Trigonal HgZn6Se7 from first principles

HgZn6Se7 was derived from CdZn6Se7 (R3m; itself made from ZnSe by substitution) by replacing Cd by Hg.

HSE06: hybrid DFT (our DFT code), gave the structure
r2SCAN: meta-GGA DFT (our DFT code), relaxed for itself
r2SCAN+SOC: meta-GGA DFT (our DFT code), relaxed for itself

Computing times, on virtual CPUs of a shared AMD EPYC server
Method | k-points | One run
HSE06 (our DFT code) | 4×4×4 | 85 s on 6 CPUs
r2SCAN (our DFT code) | 7×7×7 | 5.1 min on 2 CPUs
r2SCAN+SOC (our DFT code) | 7×7×7 | 2.4 min on 12 CPUs
TASK (VASP) | 7×7×7 | not given
G0W0@r2SCAN (VASP) | 3×3×3 | not given
One run is the wall time to compute the 14-atom cell from scratch, at fixed geometry with those k-points, plus any analysis of its bands, orbitals and charges, which differs between methods. Semilocal runs correct the energies, forces and stresses of HSE06 (our DFT code) for a coarse k-mesh, and a single run's time leaves them out.

The HSE06 k-mesh is coarse, which can put its gap about 0.05 eV off.

Band gap (eV): HSE06 gives 1.29, r2SCAN gives 0.81, r2SCAN+SOC gives 0.72
Formation energy (eV/atom): HSE06 gives −0.781, r2SCAN gives −0.747, r2SCAN+SOC gives −0.750
Volume per atom (Å³): HSE06 gives 24.00, r2SCAN gives 23.62, r2SCAN+SOC gives 23.58
Bulk modulus (GPa): HSE06 gives 60, r2SCAN gives 62

In HSE06 the gap is direct. OptB88-vdW in the program VASP disagrees on the band gap, giving 0.22 eV. PBEsol in our DFT code disagrees on the band gap, giving 0.30 eV. mBJ in the program VASP has no result, as it failed a test of convergence. The hybrid DSH in the program VASP has no result, as it needs a permittivity, and no sound one was reached.

At 0 K, PBEsol in our DFT code finds no imaginary vibration at the zone centre.

The crystal is trigonal, R3m (No. 160, hexagonal axes), with a = 4.073 Å, c = 70.161 Å. Its sites are Zn 3a (0, 0, 0.0015), 3a (0, 0, 0.2881), 3a (0, 0, 0.8545), 3a (0, 0, 0.1413), 3a (0, 0, 0.4280), 3a (0, 0, 0.7147); Se 3a (0, 0, 0.3233), 3a (0, 0, 0.6101), 3a (0, 0, 0.8896), 3a (0, 0, 0.1765), 3a (0, 0, 0.4632), 3a (0, 0, 0.7499), 3a (0, 0, 0.0366); Hg 3a (0, 0, 0.5726).